Relaxed structures: TiPtGe

The amount of Mo in TiPtGe was varied, by putting it in place of one Ge atom in cells of 24 and 12 atoms. In each cell the atoms and the lattice relaxed.

Mo substituting for Ge in TiPtGe (F-43m), 12.5% Mo, spin-polarized, relaxed in r2SCAN (our DFT code):
{"group": "F-43m", "cell": {"a": 11.958}, "sites": [["Ge", "4c", 0.25, 0.25, 0.25], ["Ge", "24f", 0, 0, 0.2512], ["Mo", "4d", 0.25, 0.25, 0.75], ["Pt", "16e", 0.1247, 0.1247, 0.1247], ["Pt", "16e", 0.1258, 0.1258, 0.6258], ["Ti", "4a", 0, 0, 0], ["Ti", "4b", 0, 0, 0.5], ["Ti", "24g", 0.0029, 0.25, 0.25]]}

Mo substituting for Ge in TiPtGe (F-43m), 12.5% Mo, spin-polarized, relaxed in PBEsol (VASP):
{"group": "F-43m", "cell": {"a": 11.894}, "sites": [["Ge", "4c", 0.25, 0.25, 0.25], ["Ge", "24f", 0, 0, 0.2513], ["Mo", "4d", 0.25, 0.25, 0.75], ["Pt", "16e", 0.1246, 0.1246, 0.1246], ["Pt", "16e", 0.1262, 0.1262, 0.6262], ["Ti", "4a", 0, 0, 0], ["Ti", "4b", 0, 0, 0.5], ["Ti", "24g", 0.0027, 0.25, 0.25]]}

Mo substituting for Ge in TiPtGe (F-43m), 12.5% Mo, spin-polarized, relaxed in LDA (our DFT code):
{"group": "F-43m", "cell": {"a": 11.806}, "sites": [["Ge", "4c", 0.25, 0.25, 0.25], ["Ge", "24f", 0, 0, 0.2512], ["Mo", "4d", 0.25, 0.25, 0.75], ["Pt", "16e", 0.1246, 0.1246, 0.1246], ["Pt", "16e", 0.1261, 0.1261, 0.6261], ["Ti", "4a", 0, 0, 0], ["Ti", "4b", 0, 0, 0.5], ["Ti", "24g", 0.0028, 0.25, 0.25]]}

Mo substituting for Ge in TiPtGe (F-43m), 12.5% Mo, spin-polarized, relaxed in r2SCAN+D3(BJ)-ATM (our DFT code):
{"group": "F-43m", "cell": {"a": 11.926}, "sites": [["Ge", "4c", 0.25, 0.25, 0.25], ["Ge", "24f", 0, 0, 0.2512], ["Mo", "4d", 0.25, 0.25, 0.75], ["Pt", "16e", 0.1247, 0.1247, 0.1247], ["Pt", "16e", 0.1258, 0.1258, 0.6258], ["Ti", "4a", 0, 0, 0], ["Ti", "4b", 0, 0, 0.5], ["Ti", "24g", 0.0029, 0.25, 0.25]]}

Mo substituting for Ge in TiPtGe (F-43m), 12.5% Mo, spin-polarized, relaxed in HSE06 (our DFT code):
{"group": "F-43m", "cell": {"a": 11.922}, "sites": [["Ge", "4c", 0.25, 0.25, 0.25], ["Ge", "24f", 0, 0, 0.2511], ["Mo", "4d", 0.25, 0.25, 0.75], ["Pt", "16e", 0.1247, 0.1247, 0.1247], ["Pt", "16e", 0.1255, 0.1255, 0.6255], ["Ti", "4a", 0, 0, 0], ["Ti", "4b", 0, 0, 0.5], ["Ti", "24g", 0.0027, 0.25, 0.25]]}

Mo substituting for Ge in TiPtGe (F-43m), 25% Mo, spin-polarized, relaxed in r2SCAN (our DFT code):
{"group": "P-43m", "cell": {"a": 6.009}, "sites": [["Ge", "3d", 0, 0, 0.5], ["Mo", "1b", 0.5, 0.5, 0.5], ["Pt", "4e", 0.2509, 0.2509, 0.7491], ["Ti", "1a", 0, 0, 0], ["Ti", "3c", 0, 0.5, 0.5]]}

Mo substituting for Ge in TiPtGe (F-43m), 25% Mo, spin-polarized, relaxed in PBEsol (VASP) (doubtful):
{"group": "P-43m", "cell": {"a": 5.97}, "sites": [["Ge", "3d", 0, 0, 0.5], ["Mo", "1b", 0.5, 0.5, 0.5], ["Pt", "4e", 0.251, 0.251, 0.749], ["Ti", "1a", 0, 0, 0], ["Ti", "3c", 0, 0.5, 0.5]]}

Mo substituting for Ge in TiPtGe (F-43m), 25% Mo, spin-polarized, relaxed in LDA (our DFT code) (doubtful):
{"group": "P-43m", "cell": {"a": 5.927}, "sites": [["Ge", "3d", 0, 0, 0.5], ["Mo", "1b", 0.5, 0.5, 0.5], ["Pt", "4e", 0.2506, 0.2506, 0.7494], ["Ti", "1a", 0, 0, 0], ["Ti", "3c", 0, 0.5, 0.5]]}

Mo substituting for Ge in TiPtGe (F-43m), 25% Mo, spin-polarized, relaxed in r2SCAN+D3(BJ)-ATM (our DFT code):
{"group": "P-43m", "cell": {"a": 5.993}, "sites": [["Ge", "3d", 0, 0, 0.5], ["Mo", "1b", 0.5, 0.5, 0.5], ["Pt", "4e", 0.2508, 0.2508, 0.7492], ["Ti", "1a", 0, 0, 0], ["Ti", "3c", 0, 0.5, 0.5]]}

Mo substituting for Ge in TiPtGe (F-43m), 25% Mo, spin-polarized, relaxed in HSE06 (our DFT code):
{"group": "P-43m", "cell": {"a": 5.99}, "sites": [["Ge", "3d", 0, 0, 0.5], ["Mo", "1b", 0.5, 0.5, 0.5], ["Pt", "4e", 0.2504, 0.2504, 0.7496], ["Ti", "1a", 0, 0, 0], ["Ti", "3c", 0, 0.5, 0.5]]}
